Relaxed structures: Pb3SnO6

A uniaxial stress strained Pb3SnO6 along [11-20]. Positive strain is tensile. Indices refer to the conventional cell of the ordered crystal (R-3). The atoms and the rest of the lattice relaxed, so that the only stress is the imposed one.

Pb3SnO6 (R-3), relaxed in LDA (CP2K):
{"group": "R-3", "cell": {"a": 5.851, "c": 13.968}, "sites": [["O", "18f", 0.0265, 0.4387, 0.2576], ["Pb", "3a", 0, 0, 0], ["Pb", "6c", 0, 0, 0.2663], ["Sn", "3b", 0, 0, 0.5]]}

Pb3SnO6 (R-3), -1% uniaxial strain along [11-20], relaxed in r2SCAN (our DFT code):
{"group": "P-1", "cell": {"a": 5.829, "b": 5.843, "c": 5.851, "alpha": 61.02, "beta": 61.12, "gamma": 60.39}, "sites": [["O", "2i", 0.1884, 0.3258, 0.7168], ["O", "2i", 0.2717, 0.8158, 0.672], ["O", "2i", 0.3282, 0.7176, 0.185], ["Pb", "1a", 0, 0, 0], ["Pb", "2i", 0.2623, 0.2655, 0.2674], ["Sn", "1h", 0.5, 0.5, 0.5]]}

Pb3SnO6 (R-3), -1% uniaxial strain along [11-20], relaxed in PBEsol (our DFT code):
{"group": "P-1", "cell": {"a": 5.826, "b": 5.839, "c": 5.852, "alpha": 61.11, "beta": 61.18, "gamma": 60.5}, "sites": [["O", "2i", 0.1844, 0.3297, 0.7153], ["O", "2i", 0.2767, 0.8192, 0.6685], ["O", "2i", 0.3317, 0.7154, 0.1817], ["Pb", "1a", 0, 0, 0], ["Pb", "2i", 0.2647, 0.2662, 0.2679], ["Sn", "1h", 0.5, 0.5, 0.5]]}

Pb3SnO6 (R-3), -1% uniaxial strain along [11-20], relaxed in r2SCAN+rVV10 (our DFT code):
{"group": "P-1", "cell": {"a": 5.794, "b": 5.815, "c": 5.821, "alpha": 61.09, "beta": 60.47, "gamma": 61.32}, "sites": [["O", "2i", 0.1892, 0.7149, 0.3245], ["O", "2i", 0.2596, 0.6712, 0.8169], ["O", "2i", 0.3311, 0.1818, 0.7179], ["Pb", "1a", 0, 0, 0], ["Pb", "2i", 0.2558, 0.2664, 0.2641], ["Sn", "1h", 0.5, 0.5, 0.5]]}

Pb3SnO6 (R-3), -1% uniaxial strain along [11-20], relaxed in LDA (CP2K):
{"group": "P-1", "cell": {"a": 5.743, "b": 5.755, "c": 5.762, "alpha": 61.14, "beta": 61.22, "gamma": 60.5}, "sites": [["O", "2i", 0.1834, 0.3286, 0.7147], ["O", "2i", 0.2776, 0.8205, 0.6691], ["O", "2i", 0.3304, 0.7131, 0.181], ["Pb", "1a", 0, 0, 0], ["Pb", "2i", 0.2644, 0.2664, 0.2673], ["Sn", "1h", 0.5, 0.5, 0.5]]}

Pb3SnO6 (R-3), +1% uniaxial strain along [11-20], relaxed in r2SCAN (our DFT code):
{"group": "P-1", "cell": {"a": 5.828, "b": 5.837, "c": 5.85, "alpha": 61.65, "beta": 60.98, "gamma": 61.04}, "sites": [["O", "2i", 0.1865, 0.7216, 0.327], ["O", "2i", 0.278, 0.6718, 0.8159], ["O", "2i", 0.3266, 0.1876, 0.7139], ["Pb", "1a", 0, 0, 0], ["Pb", "2i", 0.2642, 0.2654, 0.2679], ["Sn", "1h", 0.5, 0.5, 0.5]]}

Pb3SnO6 (R-3), +1% uniaxial strain along [11-20], relaxed in PBEsol (our DFT code):
{"group": "P-1", "cell": {"a": 5.822, "b": 5.835, "c": 5.848, "alpha": 61.75, "beta": 61.09, "gamma": 61.16}, "sites": [["O", "2i", 0.1826, 0.7186, 0.3308], ["O", "2i", 0.281, 0.6678, 0.8197], ["O", "2i", 0.3307, 0.1835, 0.7123], ["Pb", "1a", 0, 0, 0], ["Pb", "2i", 0.2652, 0.2666, 0.268], ["Sn", "1h", 0.5, 0.5, 0.5]]}

Pb3SnO6 (R-3), +1% uniaxial strain along [11-20], relaxed in r2SCAN+rVV10 (our DFT code):
{"group": "P-1", "cell": {"a": 5.798, "b": 5.805, "c": 5.82, "alpha": 61.76, "beta": 61.06, "gamma": 61.13}, "sites": [["O", "2i", 0.1853, 0.7249, 0.3277], ["O", "2i", 0.2757, 0.6703, 0.8176], ["O", "2i", 0.3274, 0.1865, 0.7148], ["Pb", "1a", 0, 0, 0], ["Pb", "2i", 0.2621, 0.2629, 0.2662], ["Sn", "1h", 0.5, 0.5, 0.5]]}

Pb3SnO6 (R-3), +1% uniaxial strain along [11-20], relaxed in LDA (CP2K):
{"group": "P-1", "cell": {"a": 5.742, "b": 5.751, "c": 5.762, "alpha": 61.77, "beta": 61.09, "gamma": 61.15}, "sites": [["O", "2i", 0.1811, 0.7184, 0.3303], ["O", "2i", 0.2833, 0.6686, 0.8207], ["O", "2i", 0.3295, 0.1827, 0.7108], ["Pb", "1a", 0, 0, 0], ["Pb", "2i", 0.2655, 0.266, 0.2679], ["Sn", "1h", 0.5, 0.5, 0.5]]}

Pb3SnO6 (R-3), +2% uniaxial strain along [11-20], relaxed in r2SCAN (our DFT code):
{"group": "P-1", "cell": {"a": 5.816, "b": 5.835, "c": 5.861, "alpha": 62.28, "beta": 60.95, "gamma": 61.06}, "sites": [["O", "2i", 0.1867, 0.723, 0.3273], ["O", "2i", 0.2761, 0.6711, 0.8177], ["O", "2i", 0.3261, 0.189, 0.7089], ["Pb", "1a", 0, 0, 0], ["Pb", "2i", 0.2628, 0.2651, 0.2701], ["Sn", "1h", 0.5, 0.5, 0.5]]}

Pb3SnO6 (R-3), +2% uniaxial strain along [11-20], relaxed in PBEsol (our DFT code):
{"group": "P-1", "cell": {"a": 5.808, "b": 5.833, "c": 5.86, "alpha": 62.37, "beta": 61.07, "gamma": 61.19}, "sites": [["O", "2i", 0.1828, 0.7198, 0.3309], ["O", "2i", 0.2796, 0.6668, 0.8215], ["O", "2i", 0.3304, 0.1848, 0.708], ["Pb", "1a", 0, 0, 0], ["Pb", "2i", 0.264, 0.2666, 0.2696], ["Sn", "1h", 0.5, 0.5, 0.5]]}

Pb3SnO6 (R-3), +2% uniaxial strain along [11-20], relaxed in r2SCAN+rVV10 (our DFT code):
{"group": "P-1", "cell": {"a": 5.788, "b": 5.799, "c": 5.83, "alpha": 62.42, "beta": 61.02, "gamma": 61.09}, "sites": [["O", "2i", 0.1854, 0.7299, 0.3279], ["O", "2i", 0.2735, 0.6687, 0.8202], ["O", "2i", 0.3265, 0.1884, 0.7081], ["Pb", "1a", 0, 0, 0], ["Pb", "2i", 0.2605, 0.2606, 0.269], ["Sn", "1h", 0.5, 0.5, 0.5]]}

Pb3SnO6 (R-3), +2% uniaxial strain along [11-20], relaxed in LDA (CP2K):
{"group": "P-1", "cell": {"a": 5.732, "b": 5.75, "c": 5.772, "alpha": 62.4, "beta": 61.07, "gamma": 61.17}, "sites": [["O", "2i", 0.181, 0.7201, 0.3306], ["O", "2i", 0.2828, 0.6676, 0.8224], ["O", "2i", 0.3292, 0.1841, 0.7065], ["Pb", "1a", 0, 0, 0], ["Pb", "2i", 0.2648, 0.2657, 0.2693], ["Sn", "1h", 0.5, 0.5, 0.5]]}

Pb3SnO6 (R-3), +2% uniaxial strain along [11-20], other dimensions held, relaxed in r2SCAN (our DFT code):
{"group": "P-1", "cell": {"a": 5.84, "b": 5.87, "c": 5.87, "alpha": 62.02, "beta": 61.18, "gamma": 61.18}, "sites": [["O", "2i", 0.1871, 0.327, 0.7184], ["O", "2i", 0.2802, 0.8149, 0.6731], ["O", "2i", 0.3261, 0.7113, 0.189], ["Pb", "1a", 0, 0, 0], ["Pb", "2i", 0.2655, 0.2699, 0.2675], ["Sn", "1h", 0.5, 0.5, 0.5]]}

Pb3SnO6 (R-3), +2% uniaxial strain along [11-20], other dimensions held, relaxed in PBEsol (our DFT code):
{"group": "P-1", "cell": {"a": 5.837, "b": 5.867, "c": 5.867, "alpha": 62.13, "beta": 61.29, "gamma": 61.29}, "sites": [["O", "2i", 0.183, 0.331, 0.7158], ["O", "2i", 0.2833, 0.819, 0.6686], ["O", "2i", 0.3303, 0.7099, 0.1848], ["Pb", "1a", 0, 0, 0], ["Pb", "2i", 0.2665, 0.2697, 0.2686], ["Sn", "1h", 0.5, 0.5, 0.5]]}

Pb3SnO6 (R-3), +2% uniaxial strain along [11-20], other dimensions held, relaxed in r2SCAN+rVV10 (our DFT code):
{"group": "P-1", "cell": {"a": 5.81, "b": 5.84, "c": 5.84, "alpha": 62.12, "beta": 61.28, "gamma": 61.28}, "sites": [["O", "2i", 0.1857, 0.3278, 0.7212], ["O", "2i", 0.2783, 0.8165, 0.6716], ["O", "2i", 0.327, 0.7127, 0.1877], ["Pb", "1a", 0, 0, 0], ["Pb", "2i", 0.2637, 0.2679, 0.2652], ["Sn", "1h", 0.5, 0.5, 0.5]]}

Pb3SnO6 (R-3), +2% uniaxial strain along [11-20], other dimensions held, relaxed in LDA (CP2K):
{"group": "P-1", "cell": {"a": 5.753, "b": 5.783, "c": 5.783, "alpha": 62.14, "beta": 61.3, "gamma": 61.3}, "sites": [["O", "2i", 0.1815, 0.3305, 0.7149], ["O", "2i", 0.2857, 0.8201, 0.6693], ["O", "2i", 0.3295, 0.7083, 0.1836], ["Pb", "1a", 0, 0, 0], ["Pb", "2i", 0.2667, 0.2694, 0.268], ["Sn", "1h", 0.5, 0.5, 0.5]]}
